Relaxed structures: Ar

Hydrostatic pressure was applied to Ar. The atoms and the lattice relaxed at each pressure.

Ar (Fm-3m), relaxed in vdW-DF-cx (Quantum ESPRESSO):
{"group": "Fm-3m", "cell": {"a": 5.555}, "sites": [["Ar", "4a", 0, 0, 0]]}

Ar (Fm-3m), relaxed in vdW-DF3-opt1 (Quantum ESPRESSO):
{"group": "Fm-3m", "cell": {"a": 5.134}, "sites": [["Ar", "4a", 0, 0, 0]]}

Ar (Fm-3m), at 1.5 GPa, relaxed in HSE06+D3 (VASP):
{"group": "Fm-3m", "cell": {"a": 5.057}, "sites": [["Ar", "4a", 0, 0, 0]]}

Ar (Fm-3m), at 1.5 GPa, relaxed in rVV10 (our DFT code):
{"group": "Fm-3m", "cell": {"a": 4.883}, "sites": [["Ar", "4a", 0, 0, 0]]}

Ar (Fm-3m), at 1.5 GPa, relaxed in r2SCAN+D3(BJ) (our DFT code):
{"group": "Fm-3m", "cell": {"a": 4.926}, "sites": [["Ar", "4a", 0, 0, 0]]}

Ar (Fm-3m), at 1.5 GPa, relaxed in vdW-DF-cx (Quantum ESPRESSO):
{"group": "Fm-3m", "cell": {"a": 5.057}, "sites": [["Ar", "4a", 0, 0, 0]]}

Ar (Fm-3m), at 1.5 GPa, relaxed in vdW-DF3-opt1 (Quantum ESPRESSO):
{"group": "Fm-3m", "cell": {"a": 4.847}, "sites": [["Ar", "4a", 0, 0, 0]]}

Ar (Fm-3m), at 3 GPa, relaxed in HSE06+D3 (VASP):
{"group": "Fm-3m", "cell": {"a": 4.861}, "sites": [["Ar", "4a", 0, 0, 0]]}

Ar (Fm-3m), at 3 GPa, relaxed in rVV10 (our DFT code):
{"group": "Fm-3m", "cell": {"a": 4.745}, "sites": [["Ar", "4a", 0, 0, 0]]}

Ar (Fm-3m), at 3 GPa, relaxed in r2SCAN+D3(BJ) (our DFT code):
{"group": "Fm-3m", "cell": {"a": 4.771}, "sites": [["Ar", "4a", 0, 0, 0]]}

Ar (Fm-3m), at 3 GPa, relaxed in vdW-DF-cx (Quantum ESPRESSO):
{"group": "Fm-3m", "cell": {"a": 4.83}, "sites": [["Ar", "4a", 0, 0, 0]]}

Ar (Fm-3m), at 3 GPa, relaxed in vdW-DF3-opt1 (Quantum ESPRESSO):
{"group": "Fm-3m", "cell": {"a": 4.708}, "sites": [["Ar", "4a", 0, 0, 0]]}

Ar (Fm-3m), at 4.5 GPa, relaxed in HSE06+D3 (VASP):
{"group": "Fm-3m", "cell": {"a": 4.738}, "sites": [["Ar", "4a", 0, 0, 0]]}

Ar (Fm-3m), at 4.5 GPa, relaxed in rVV10 (our DFT code):
{"group": "Fm-3m", "cell": {"a": 4.652}, "sites": [["Ar", "4a", 0, 0, 0]]}

Ar (Fm-3m), at 4.5 GPa, relaxed in r2SCAN+D3(BJ) (our DFT code):
{"group": "Fm-3m", "cell": {"a": 4.669}, "sites": [["Ar", "4a", 0, 0, 0]]}

Ar (Fm-3m), at 4.5 GPa, relaxed in vdW-DF-cx (Quantum ESPRESSO):
{"group": "Fm-3m", "cell": {"a": 4.695}, "sites": [["Ar", "4a", 0, 0, 0]]}

Ar (Fm-3m), at 4.5 GPa, relaxed in vdW-DF3-opt1 (Quantum ESPRESSO):
{"group": "Fm-3m", "cell": {"a": 4.615}, "sites": [["Ar", "4a", 0, 0, 0]]}
